Relaxed structures: PdAl2

In PdAl2, one Al atom in 32 was replaced by Li or Pt. All runs used one cell of 48 atoms, in which the atoms and the lattice relaxed.

PdAl2 (Fm-3m), relaxed in r2SCAN+D3(BJ)-ATM+SOC:
{"group": "Fm-3m", "cell": {"a": 5.881}, "sites": [["Al", "8c", 0.25, 0.25, 0.25], ["Pd", "4a", 0, 0, 0]]}

Li substituting for Al in PdAl2 (Fm-3m), 1 in 32, relaxed in r2SCAN:
{"group": "I-43m", "cell": {"a": 11.806}, "sites": [["Al", "6b", 0, 0, 0.5], ["Al", "8c", 0.2499, 0.2499, 0.2499], ["Al", "12d", 0, 0.25, 0.5], ["Al", "12e", 0, 0, 0.2523], ["Al", "24g", 0.0014, 0.249, 0.751], ["Li", "2a", 0, 0, 0], ["Pd", "8c", 0.1267, 0.1267, 0.1267], ["Pd", "24g", 0.124, 0.3739, 0.3739]]}

Li substituting for Al in PdAl2 (Fm-3m), 1 in 32, relaxed in PBEsol:
{"group": "I-43m", "cell": {"a": 11.776}, "sites": [["Al", "6b", 0, 0, 0.5], ["Al", "8c", 0.2498, 0.2498, 0.7502], ["Al", "12d", 0, 0.25, 0.5], ["Al", "12e", 0, 0, 0.251], ["Al", "24g", 0.0011, 0.2493, 0.7507], ["Li", "2a", 0, 0, 0], ["Pd", "8c", 0.1269, 0.1269, 0.1269], ["Pd", "24g", 0.1242, 0.3742, 0.3742]]}

Li substituting for Al in PdAl2 (Fm-3m), 1 in 32, relaxed in r2SCAN+D3(BJ)-ATM+SOC:
{"group": "I-43m", "cell": {"a": 11.764}, "sites": [["Al", "6b", 0, 0, 0.5], ["Al", "8c", 0.2499, 0.2499, 0.2499], ["Al", "12d", 0, 0.25, 0.5], ["Al", "12e", 0, 0, 0.2523], ["Al", "24g", 0.0015, 0.249, 0.751], ["Li", "2a", 0, 0, 0], ["Pd", "8c", 0.1267, 0.1267, 0.1267], ["Pd", "24g", 0.1239, 0.3739, 0.3739]]}

Li substituting for Al in PdAl2 (Fm-3m), 1 in 32, relaxed in HSE06:
{"group": "I-43m", "cell": {"a": 11.806}, "sites": [["Al", "6b", 0, 0, 0.5], ["Al", "8c", 0.2495, 0.2495, 0.2495], ["Al", "12d", 0, 0.25, 0.5], ["Al", "12e", 0, 0, 0.2532], ["Al", "24g", 0.0016, 0.2487, 0.7513], ["Li", "2a", 0, 0, 0], ["Pd", "8c", 0.1262, 0.1262, 0.1262], ["Pd", "24g", 0.1237, 0.3736, 0.3736]]}

Li substituting for Al in PdAl2 (Fm-3m), 1 in 32, relaxed in HSE12s:
{"group": "I-43m", "cell": {"a": 11.794}, "sites": [["Al", "6b", 0, 0, 0.5], ["Al", "8c", 0.2495, 0.2495, 0.2495], ["Al", "12d", 0, 0.25, 0.5], ["Al", "12e", 0, 0, 0.2534], ["Al", "24g", 0.0015, 0.2487, 0.7513], ["Li", "2a", 0, 0, 0], ["Pd", "8c", 0.1262, 0.1262, 0.1262], ["Pd", "24g", 0.1237, 0.3736, 0.3736]]}

Pt substituting for Al in PdAl2 (Fm-3m), 1 in 32, relaxed in r2SCAN:
{"group": "I-43m", "cell": {"a": 11.799}, "sites": [["Al", "6b", 0, 0, 0.5], ["Al", "8c", 0.2442, 0.2442, 0.7558], ["Al", "12d", 0, 0.25, 0.5], ["Al", "12e", 0, 0, 0.2343], ["Al", "24g", 0.0026, 0.2542, 0.2542], ["Pd", "8c", 0.1346, 0.1346, 0.1346], ["Pd", "24g", 0.1214, 0.1214, 0.628], ["Pt", "2a", 0, 0, 0]]}

Pt substituting for Al in PdAl2 (Fm-3m), 1 in 32, relaxed in r2SCAN+D3(BJ)-ATM+SOC:
{"group": "I-43m", "cell": {"a": 11.757}, "sites": [["Al", "6b", 0, 0, 0.5], ["Al", "8c", 0.2439, 0.2439, 0.7561], ["Al", "12d", 0, 0.25, 0.5], ["Al", "12e", 0, 0, 0.2338], ["Al", "24g", 0.0028, 0.2545, 0.2545], ["Pd", "8c", 0.1347, 0.1347, 0.1347], ["Pd", "24g", 0.1212, 0.1212, 0.6282], ["Pt", "2a", 0, 0, 0]]}
